Relaxed structures: CdZn3O4

The amount of Al in CdZn3O4 was varied, by putting it in place of one Zn atom (site 2 of 3) in cells of 32 and 16 atoms. In each cell the atoms and the lattice relaxed.

CdZn3O4 (P3m1), relaxed in LDA (VASP):
{"group": "P3m1", "cell": {"a": 3.254, "c": 10.804}, "sites": [["Cd", "1a", 0, 0, 0.2426], ["O", "1a", 0, 0, 0.0411], ["O", "1a", 0, 0, 0.5691], ["O", "1b", "1/3", "2/3", 0.3352], ["O", "1b", "1/3", "2/3", 0.8052], ["Zn", "1a", 0, 0, 0.7489], ["Zn", "1b", "1/3", "2/3", 0.5128], ["Zn", "1b", "1/3", "2/3", 0.9852]]}

Al substituting for Zn (site 2 of 3) in CdZn3O4 (P3m1), 8.33% Al, relaxed in LDA (VASP):
{"group": "P3m1", "cell": {"a": 6.478, "c": 10.869}, "sites": [["Al", "1a", 0, 0, 0.982], ["Cd", "1b", "1/3", "2/3", 0.2455], ["Cd", "3d", 0.3342, 0.1671, 0.2413], ["O", "1a", 0, 0, 0.3344], ["O", "1a", 0, 0, 0.8179], ["O", "1b", "1/3", "2/3", 0.043], ["O", "1b", "1/3", "2/3", 0.5701], ["O", "3d", 0.0001, 0.5, 0.8071], ["O", "3d", 0.3068, 0.1534, 0.0327], ["O", "3d", 0.3315, 0.1657, 0.5719], ["O", "3d", 0.5013, 0.0027, 0.3366], ["Zn", "1a", 0, 0, 0.5103], ["Zn", "1b", "1/3", "2/3", 0.7478], ["Zn", "3d", 0.0034, 0.5017, 0.9854], ["Zn", "3d", 0.3357, 0.1678, 0.7487], ["Zn", "3d", 0.5003, 0.0006, 0.5127]]}

Al substituting for Zn (site 2 of 3) in CdZn3O4 (P3m1), 16.7% Al, relaxed in LDA (VASP):
16
Lattice="1.6038 -2.7779 0 -3.2077 0 0 0 0 -22.3178" pbc="T T T"
Zn -1.604 -0.926 -22.169
O -1.604 -0.926 -20.234
Zn 0 0 -19.579
O 0 0 -17.641
Zn -1.604 -0.926 -16.992
O -1.604 -0.926 -15.072
Cd 0 0 -14.009
O 0 0 -11.137
Al -1.604 -0.926 -10.835
O -1.604 -0.926 -9.049
Zn 0 0 -8.249
O 0 0 -6.372
Zn -1.604 -0.926 -5.628
O -1.604 -0.926 -3.755
Cd 0 0 -2.664
O 0 0 -0.513
